Relaxed structures: LaCrO3

The amount of N in LaCrO3 was varied, by putting it in place of one O atom (site 2 of 2) in cells of 40 and 20 atoms. In each cell the atoms and the lattice relaxed.

LaCrO3 (Pnma), spin-polarized, not the ground state, relaxed in LDA (Quantum ESPRESSO):
{"group": "Pnma", "cell": {"a": 5.407, "b": 7.657, "c": 5.439}, "sites": [["Cr", "4a", 0, 0, 0], ["La", "4c", 0.0285, 0.75, 0.4948], ["O", "4c", 0.0091, 0.25, 0.0693], ["O", "8d", 0.2189, 0.0372, 0.7194]]}

N substituting for O (site 2 of 2) in LaCrO3 (Pnma), 4.17% N, spin-polarized, not the ground state, relaxed in LDA (Quantum ESPRESSO):
40
Lattice="-5.4022 0 -5.4245 5.4084 0 -5.4307 5.4053 -7.6508 -0.0031" pbc="T T T"
O 1.53 -3.555 -9.67
O -1.173 -0.269 -9.327
O 2.747 -5.738 -8.497
La 0.157 -1.911 -8.165
La 5.259 -5.738 -8.112
Cr 2.709 -3.808 -8.139
O 2.662 -1.904 -7.799
O 6.579 -7.401 -6.965
O 1.183 -4.084 -6.953
O 6.579 -4.075 -6.965
O 3.889 -7.384 -6.616
O 9.283 -7.4 -6.614
O 3.889 -4.093 -6.616
O -0.047 -1.913 -5.783
O 5.358 -1.913 -5.787
La 2.554 -5.738 -5.478
La 7.971 -5.738 -5.457
Cr 0.007 -3.824 -5.423
Cr 5.405 -3.824 -5.422
La -2.549 -1.916 -5.407
La 2.856 -1.909 -5.41
Cr -5.398 -0.001 -5.42
Cr 0 -0.002 -5.418
O 0.05 -5.738 -5.064
O 5.478 -5.738 -5.074
O 1.521 -3.539 -4.233
O -3.884 -0.286 -4.23
O 1.527 -0.271 -4.243
O -1.176 -3.557 -3.9
O 4.226 -3.556 -3.899
O -1.179 -0.269 -3.896
N 2.747 -5.738 -3.068
Cr 2.696 -7.553 -2.723
La 5.284 -5.738 -2.701
Cr 2.696 -3.924 -2.723
La 0.154 -1.914 -2.737
Cr 2.706 -0.017 -2.712
O 2.659 -1.921 -2.372
O 6.585 -7.392 -1.528
O 3.875 -4.076 -1.184

N substituting for O (site 2 of 2) in LaCrO3 (Pnma), 8.33% N, spin-polarized, not the ground state, relaxed in LDA (Quantum ESPRESSO) (doubtful):
20
Lattice="-5.3949 0 0.0017 0.0017 0 -5.4114 0 -7.648 0" pbc="T T T"
Cr 0 -3.822 -5.402
Cr 0 -0.002 -5.402
O -5.337 -5.736 -5.074
O -3.859 -3.565 -4.237
O -3.859 -0.259 -4.237
O -1.166 -3.578 -3.871
O -1.166 -0.246 -3.871
N -2.684 -5.736 -2.987
Cr -2.698 -7.567 -2.724
La -0.117 -5.736 -2.68
Cr -2.698 -3.905 -2.724
La -5.238 -1.912 -2.72
O -2.735 -1.912 -2.398
O -4.234 -7.436 -1.534
O -4.234 -4.036 -1.534
O -1.535 -7.423 -1.166
O -1.535 -4.049 -1.166
O -0.047 -1.912 -0.327
La -2.842 -5.736 -0.042
La -2.551 -1.912 -0.003
